Relaxed structures: MnSnSe4

One point defect at a time was put into MnSnSe4: Se vacancy (next to 2 Mn and 1 Sn); Sn vacancy. The perfect cell has 36 atoms. Its lattice was held, and the atoms relaxed.

A neutral Se vacancy (next to 2 Mn and 1 Sn) in MnSnSe4 (C2/m), 36-atom cell, spin-polarized, relaxed in r2SCAN+rVV10:
35
Lattice="3.956 -5.5842 5.5978 -3.956 -5.5842 -5.5978 9.3713 -5.5842 -6.1022" pbc="T T T"
Se 5.926 -11.168 -9.295
Sn 4.06 -9.325 -8.776
Mn 9.355 -13.049 -6.09
Se 4.573 -9.438 -6.129
Mn 9.355 -9.287 -6.09
Se 7.647 -14.888 -5.86
Se 7.662 -11.168 -5.859
Mn 2.83 -7.625 -5.891
Se 7.647 -7.448 -5.86
Mn 2.766 -11.168 -5.845
Se 1.017 -9.326 -5.61
Se 9.849 -13.03 -3.631
Se 9.849 -9.307 -3.631
Se 3.228 -11.168 -3.371
Se 3.152 -7.41 -3.433
Se 3.152 -3.759 -3.433
Sn 7.952 -11.168 -3.167
Sn 8.016 -7.427 -3.178
Sn 1.329 -9.324 -2.938
Se 6.106 -13.052 -2.685
Se 6.106 -9.284 -2.685
Sn 1.398 -5.584 -2.666
Se 6.147 -5.584 -2.695
Se -0.519 -7.424 -2.484
Se -0.519 -3.744 -2.484
Se 8.24 -11.168 -0.493
Mn 13.306 -11.168 -0.529
Se 8.528 -7.314 -0.531
Se 1.697 -9.324 -0.269
Mn 6.786 -9.127 -0.293
Se 1.697 -1.845 -0.269
Se 1.726 -5.584 -0.115
Se 4.973 -7.426 -0.013
Sn 5.285 -7.429 2.659
Se 3.405 -5.584 3.122

A neutral Se vacancy (next to 2 Mn and 1 Sn) in MnSnSe4 (C2/m), 36-atom cell, spin-polarized, relaxed in rVV10:
35
Lattice="3.6801 -5.6747 5.4866 -3.6801 -5.6747 -5.4866 9.4826 -5.6747 -6.5215" pbc="T T T"
Se 6.287 -11.349 -9.589
Sn 4.349 -9.48 -9.038
Mn 9.453 -13.264 -6.524
Mn 9.453 -9.434 -6.524
Se 7.757 -15.133 -6.306
Se 7.766 -11.349 -6.274
Se 4.75 -9.579 -6.266
Se 7.757 -7.566 -6.306
Mn 2.946 -11.349 -5.99
Mn 3.068 -7.774 -6.034
Se 1.227 -9.466 -5.776
Se 9.921 -13.242 -4.059
Se 9.921 -9.457 -4.059
Se 3.296 -7.523 -3.595
Sn 8.029 -7.544 -3.552
Se 3.296 -3.826 -3.595
Se 3.385 -11.349 -3.498
Sn 7.977 -11.349 -3.491
Sn 1.432 -9.474 -3.017
Se 6.107 -5.675 -2.951
Se 6.074 -13.271 -2.917
Se 6.074 -9.428 -2.917
Sn 1.438 -5.675 -2.797
Se -0.51 -7.574 -2.486
Se -0.51 -3.775 -2.486
Se 8.43 -7.445 -0.78
Se 8.179 -11.349 -0.734
Mn 6.748 -9.25 -0.548
Se 1.694 -9.463 -0.258
Se 4.907 -7.558 -0.289
Se 1.694 -1.887 -0.258
Se 1.712 -5.675 -0.165
Sn 5.112 -7.55 2.47
Se 3.175 -5.675 3.006
Mn 3.67 -5.675 5.461

A neutral Sn vacancy in MnSnSe4 (C2/m), 36-atom cell, spin-polarized, relaxed in r2SCAN+rVV10:
{"group": "C2/m", "cell": {"a": 13.709, "b": 11.168, "c": 12.893, "beta": 119.91}, "sites": [["Mn", "4i", 0.0024, 0.5, 0.7504], ["Mn", "8j", 0.0047, 0.1662, 0.7526], ["Se", "4i", 0.0964, 0, 0.3839], ["Se", "4i", 0.1241, 0, 0.8913], ["Se", "4i", 0.1253, 0.5, 0.6571], ["Se", "4i", 0.1255, 0.5, 0.1612], ["Se", "8j", 0.1193, 0.3318, 0.3855], ["Se", "8j", 0.1216, 0.1547, 0.6594], ["Se", "8j", 0.1237, 0.3348, 0.8893], ["Se", "8j", 0.1263, 0.1669, 0.1619], ["Sn", "2a", 0, 0, 0], ["Sn", "4g", 0, 0.333, 0], ["Sn", "4h", 0, 0.3249, 0.5]]}

A neutral Sn vacancy in MnSnSe4 (C2/m), 36-atom cell, spin-polarized, relaxed in rVV10:
{"group": "C2/m", "cell": {"a": 13.213, "b": 11.349, "c": 13.203, "beta": 119.36}, "sites": [["Mn", "4i", 0.2457, 0, 0.7499], ["Mn", "8j", 0.2478, 0.3369, 0.7486], ["Se", "4i", 0.0288, 0, 0.6604], ["Se", "4i", 0.0355, 0.5, 0.1653], ["Se", "4i", 0.2391, 0, 0.1122], ["Se", "4i", 0.2429, 0.5, 0.6227], ["Se", "8j", 0.0313, 0.1684, 0.1662], ["Se", "8j", 0.0385, 0.3556, 0.6613], ["Se", "8j", 0.2404, 0.1685, 0.6172], ["Se", "8j", 0.2424, 0.3329, 0.1167], ["Sn", "2a", 0, 0, 0], ["Sn", "4g", 0, 0.3316, 0], ["Sn", "4h", 0, 0.1793, 0.5]]}
